Relaxed structures: Hf4SSe7

Biaxial strain was applied to Hf4SSe7 in the (100) plane. Positive strain is tensile. Indices refer to the conventional cell of the ordered crystal (Cm). On the hexagonal axes of the simpler crystal in which S and Se aren't told apart, (100) is of the type {0001}. The atoms and the rest of the lattice relaxed, so that the only stress is the imposed one.

Hf4SSe7 (Cm), -2.4% biaxial strain in the (100) plane, relaxed in PBE+D3(BJ) (GPAW):
12
Lattice="-3.6174 -0.0001 0.0008 -0.0003 6.2481 0.0003 1.8087 -3.119 -12.1829" pbc="T T T"
Hf -1.809 3.131 -12.167
Se 0 -2.071 -10.536
Se -1.808 1.04 -10.545
Se 0 2.085 -7.757
S -1.809 -1.04 -7.581
Hf 0 -0.013 -6.146
Hf -1.809 3.14 -6.127
Se -1.809 1.044 -4.5
Se 0 4.163 -4.484
Se 0 2.08 -1.628
Se -1.809 5.213 -1.622
Hf -1.809 3.125 0.001

Hf4SSe7 (Cm), -1.2% biaxial strain in the (100) plane, relaxed in PBE+D3(BJ) (GPAW):
12
Lattice="-3.6619 -0.0001 0.0006 -0.0003 6.3249 -0.0026 1.8305 -3.1518 -12.1294" pbc="T T T"
Hf -1.832 3.175 -12.116
Se 0 -2.091 -10.504
Se -1.831 1.058 -10.514
Se -0.001 2.114 -7.713
S -1.832 -1.049 -7.533
Hf 0 -0.012 -6.12
Hf -1.832 3.182 -6.102
Se -1.831 1.06 -4.494
Se 0 4.216 -4.479
Se 0 2.106 -1.609
Se -1.831 5.277 -1.604
Hf -1.831 3.164 0

Hf4SSe7 (Cm), +1.2% biaxial strain in the (100) plane, relaxed in PBE+D3(BJ) (GPAW):
{"group": "Cm", "cell": {"a": 24.883, "b": 3.751, "c": 6.479, "beta": 105.01}, "sites": [["Hf", "2a", 0.2516, 0.5, 0.7541], ["Hf", "2a", 0.2523, 0, 0.2493], ["Hf", "2a", 0.4994, 0.5, 0.9998], ["Hf", "2a", 0.5, 0, 0.5001], ["S", "2a", 0.3094, 0.5, 0.1424], ["Se", "2a", 0.0651, 0.5, 0.8992], ["Se", "2a", 0.0653, 0, 0.3981], ["Se", "2a", 0.1855, 0, 0.8514], ["Se", "2a", 0.1863, 0.5, 0.3534], ["Se", "2a", 0.3168, 0, 0.6499], ["Se", "2a", 0.434, 0, 0.1019], ["Se", "2a", 0.4344, 0.5, 0.6004]]}

Hf4SSe7 (Cm), +2.4% biaxial strain in the (100) plane, relaxed in PBE+D3(BJ) (GPAW):
{"group": "Cm", "cell": {"a": 24.78, "b": 3.795, "c": 6.555, "beta": 105.26}, "sites": [["Hf", "2a", 0, 0.5, 0.4999], ["Hf", "2a", 0.0006, 0, 0.0001], ["Hf", "2a", 0.2477, 0.5, 0.7509], ["Hf", "2a", 0.2484, 0, 0.2456], ["S", "2a", 0.1912, 0, 0.8582], ["Se", "2a", 0.0652, 0, 0.399], ["Se", "2a", 0.0656, 0.5, 0.8977], ["Se", "2a", 0.1837, 0.5, 0.3507], ["Se", "2a", 0.3132, 0, 0.6459], ["Se", "2a", 0.3141, 0.5, 0.1482], ["Se", "2a", 0.4351, 0.5, 0.6024], ["Se", "2a", 0.4354, 0, 0.1013]]}

Hf4SSe7 (Cm), +2.4% biaxial strain in the (100) plane, other dimensions held, relaxed in PBE+D3(BJ) (GPAW):
12
Lattice="-3.7953 -0.0001 0.0006 -0.0004 6.5554 -0.0023 1.8969 -3.2676 -12.0723" pbc="T T T"
Hf -0.001 0.011 -12.072
Hf -1.899 3.29 -12.062
Se 0 -2.17 -10.504
Se -1.898 1.098 -10.513
Se -0.001 2.189 -7.627
S -1.898 -1.087 -7.442
Hf -0.001 -0.015 -6.091
Hf -1.899 3.301 -6.077
Se -1.898 1.101 -4.523
Se -0.001 4.368 -4.504
Se 0 2.183 -1.554
Se -1.898 5.468 -1.55
